Relaxed structures: Mo2CuAl9

In Mo2CuAl9, every Cu atom was replaced by Ru, Rh or Ir. Each began in the structure of Mo2CuAl9, and the atoms and the lattice relaxed within its symmetry.

Mo2CuAl9 (P312), relaxed in AM05 (VASP):
{"group": "P312", "cell": {"a": 4.856, "c": 8.711}, "sites": [["Al", "1a", 0, 0, 0], ["Al", "1b", 0, 0, 0.5], ["Al", "1e", "2/3", "1/3", 0], ["Al", "6l", 0.0082, 0.3411, 0.2558], ["Cu", "1d", "1/3", "2/3", 0.5], ["Mo", "1c", "1/3", "2/3", 0], ["Mo", "1f", "2/3", "1/3", 0.5]]}

Mo2CuAl9 (P312), relaxed in MS-PBEl (VASP):
{"group": "P312", "cell": {"a": 4.888, "c": 8.755}, "sites": [["Al", "1a", 0, 0, 0], ["Al", "1b", 0, 0, 0.5], ["Al", "1e", "2/3", "1/3", 0], ["Al", "6l", 0.0088, 0.3412, 0.2562], ["Cu", "1d", "1/3", "2/3", 0.5], ["Mo", "1c", "1/3", "2/3", 0], ["Mo", "1f", "2/3", "1/3", 0.5]]}

Mo2CuAl9 (P312), relaxed in r2SCAN+SOC (our DFT code):
{"group": "P312", "cell": {"a": 4.862, "c": 8.718}, "sites": [["Al", "1a", 0, 0, 0], ["Al", "1b", 0, 0, 0.5], ["Al", "1e", "2/3", "1/3", 0], ["Al", "6l", 0.0086, 0.3403, 0.2559], ["Cu", "1d", "1/3", "2/3", 0.5], ["Mo", "1c", "1/3", "2/3", 0], ["Mo", "1f", "2/3", "1/3", 0.5]]}

Mo2CuAl9 (P312), relaxed in HSE06 (our DFT code):
{"group": "P312", "cell": {"a": 4.889, "c": 8.665}, "sites": [["Al", "1a", 0, 0, 0], ["Al", "1b", 0, 0, 0.5], ["Al", "1e", "2/3", "1/3", 0], ["Al", "6l", 0.0088, 0.3416, 0.2564], ["Cu", "1d", "1/3", "2/3", 0.5], ["Mo", "1c", "1/3", "2/3", 0], ["Mo", "1f", "2/3", "1/3", 0.5]]}

Mo2RuAl9 (P312), relaxed in PBEsol (our DFT code):
{"group": "P312", "cell": {"a": 4.832, "c": 8.816}, "sites": [["Al", "1a", 0, 0, 0], ["Al", "1b", 0, 0, 0.5], ["Al", "1e", "2/3", "1/3", 0], ["Al", "6l", 0.0125, 0.3447, 0.2543], ["Mo", "1c", "1/3", "2/3", 0], ["Mo", "1f", "2/3", "1/3", 0.5], ["Ru", "1d", "1/3", "2/3", 0.5]]}

Mo2RuAl9 (P312), relaxed in AM05 (VASP):
{"group": "P312", "cell": {"a": 4.825, "c": 8.817}, "sites": [["Al", "1a", 0, 0, 0], ["Al", "1b", 0, 0, 0.5], ["Al", "1e", "2/3", "1/3", 0], ["Al", "6l", 0.0121, 0.3441, 0.2542], ["Mo", "1c", "1/3", "2/3", 0], ["Mo", "1f", "2/3", "1/3", 0.5], ["Ru", "1d", "1/3", "2/3", 0.5]]}

Mo2RuAl9 (P312), relaxed in r2SCAN+SOC (our DFT code):
{"group": "P312", "cell": {"a": 4.835, "c": 8.822}, "sites": [["Al", "1a", 0, 0, 0], ["Al", "1b", 0, 0, 0.5], ["Al", "1e", "2/3", "1/3", 0], ["Al", "6l", 0.0123, 0.3434, 0.2541], ["Mo", "1c", "1/3", "2/3", 0], ["Mo", "1f", "2/3", "1/3", 0.5], ["Ru", "1d", "1/3", "2/3", 0.5]]}

Mo2RuAl9 (P312), relaxed in HSE06 (our DFT code):
{"group": "P312", "cell": {"a": 4.84, "c": 8.786}, "sites": [["Al", "1a", 0, 0, 0], ["Al", "1b", 0, 0, 0.5], ["Al", "1e", "2/3", "1/3", 0], ["Al", "6l", 0.0134, 0.3452, 0.2551], ["Mo", "1c", "1/3", "2/3", 0], ["Mo", "1f", "2/3", "1/3", 0.5], ["Ru", "1d", "1/3", "2/3", 0.5]]}

Mo2RhAl9 (P312), relaxed in PBEsol (our DFT code):
{"group": "P312", "cell": {"a": 4.845, "c": 8.78}, "sites": [["Al", "1a", 0, 0, 0], ["Al", "1b", 0, 0, 0.5], ["Al", "1e", "2/3", "1/3", 0], ["Al", "6l", 0.0111, 0.3431, 0.255], ["Mo", "1c", "1/3", "2/3", 0], ["Mo", "1f", "2/3", "1/3", 0.5], ["Rh", "1d", "1/3", "2/3", 0.5]]}

Mo2RhAl9 (P312), relaxed in AM05 (VASP):
{"group": "P312", "cell": {"a": 4.837, "c": 8.782}, "sites": [["Al", "1a", 0, 0, 0], ["Al", "1b", 0, 0, 0.5], ["Al", "1e", "2/3", "1/3", 0], ["Al", "6l", 0.0107, 0.3427, 0.2549], ["Mo", "1c", "1/3", "2/3", 0], ["Mo", "1f", "2/3", "1/3", 0.5], ["Rh", "1d", "1/3", "2/3", 0.5]]}

Mo2RhAl9 (P312), relaxed in r2SCAN+SOC (our DFT code):
{"group": "P312", "cell": {"a": 4.847, "c": 8.787}, "sites": [["Al", "1a", 0, 0, 0], ["Al", "1b", 0, 0, 0.5], ["Al", "1e", "2/3", "1/3", 0], ["Al", "6l", 0.0108, 0.3418, 0.2548], ["Mo", "1c", "1/3", "2/3", 0], ["Mo", "1f", "2/3", "1/3", 0.5], ["Rh", "1d", "1/3", "2/3", 0.5]]}

Mo2RhAl9 (P312), relaxed in HSE06 (our DFT code):
{"group": "P312", "cell": {"a": 4.851, "c": 8.761}, "sites": [["Al", "1a", 0, 0, 0], ["Al", "1b", 0, 0, 0.5], ["Al", "1e", "2/3", "1/3", 0], ["Al", "6l", 0.0114, 0.3429, 0.2553], ["Mo", "1c", "1/3", "2/3", 0], ["Mo", "1f", "2/3", "1/3", 0.5], ["Rh", "1d", "1/3", "2/3", 0.5]]}

Mo2IrAl9 (P312), relaxed in PBEsol (our DFT code):
{"group": "P312", "cell": {"a": 4.845, "c": 8.788}, "sites": [["Al", "1a", 0, 0, 0], ["Al", "1b", 0, 0, 0.5], ["Al", "1e", "2/3", "1/3", 0], ["Al", "6l", 0.0115, 0.3439, 0.2548], ["Ir", "1d", "1/3", "2/3", 0.5], ["Mo", "1c", "1/3", "2/3", 0], ["Mo", "1f", "2/3", "1/3", 0.5]]}

Mo2IrAl9 (P312), relaxed in AM05 (VASP):
{"group": "P312", "cell": {"a": 4.838, "c": 8.787}, "sites": [["Al", "1a", 0, 0, 0], ["Al", "1b", 0, 0, 0.5], ["Al", "1e", "2/3", "1/3", 0], ["Al", "6l", 0.0112, 0.3435, 0.2547], ["Ir", "1d", "1/3", "2/3", 0.5], ["Mo", "1c", "1/3", "2/3", 0], ["Mo", "1f", "2/3", "1/3", 0.5]]}

Mo2IrAl9 (P312), relaxed in MS-PBEl (VASP):
{"group": "P312", "cell": {"a": 4.863, "c": 8.841}, "sites": [["Al", "1a", 0, 0, 0], ["Al", "1b", 0, 0, 0.5], ["Al", "1e", "2/3", "1/3", 0], ["Al", "6l", 0.0115, 0.3433, 0.2553], ["Ir", "1d", "1/3", "2/3", 0.5], ["Mo", "1c", "1/3", "2/3", 0], ["Mo", "1f", "2/3", "1/3", 0.5]]}

Mo2IrAl9 (P312), relaxed in r2SCAN+SOC (our DFT code):
{"group": "P312", "cell": {"a": 4.848, "c": 8.792}, "sites": [["Al", "1a", 0, 0, 0], ["Al", "1b", 0, 0, 0.5], ["Al", "1e", "2/3", "1/3", 0], ["Al", "6l", 0.0115, 0.343, 0.2547], ["Ir", "1d", "1/3", "2/3", 0.5], ["Mo", "1c", "1/3", "2/3", 0], ["Mo", "1f", "2/3", "1/3", 0.5]]}

Mo2IrAl9 (P312), relaxed in HSE06 (our DFT code):
{"group": "P312", "cell": {"a": 4.851, "c": 8.77}, "sites": [["Al", "1a", 0, 0, 0], ["Al", "1b", 0, 0, 0.5], ["Al", "1e", "2/3", "1/3", 0], ["Al", "6l", 0.0119, 0.3442, 0.2553], ["Ir", "1d", "1/3", "2/3", 0.5], ["Mo", "1c", "1/3", "2/3", 0], ["Mo", "1f", "2/3", "1/3", 0.5]]}
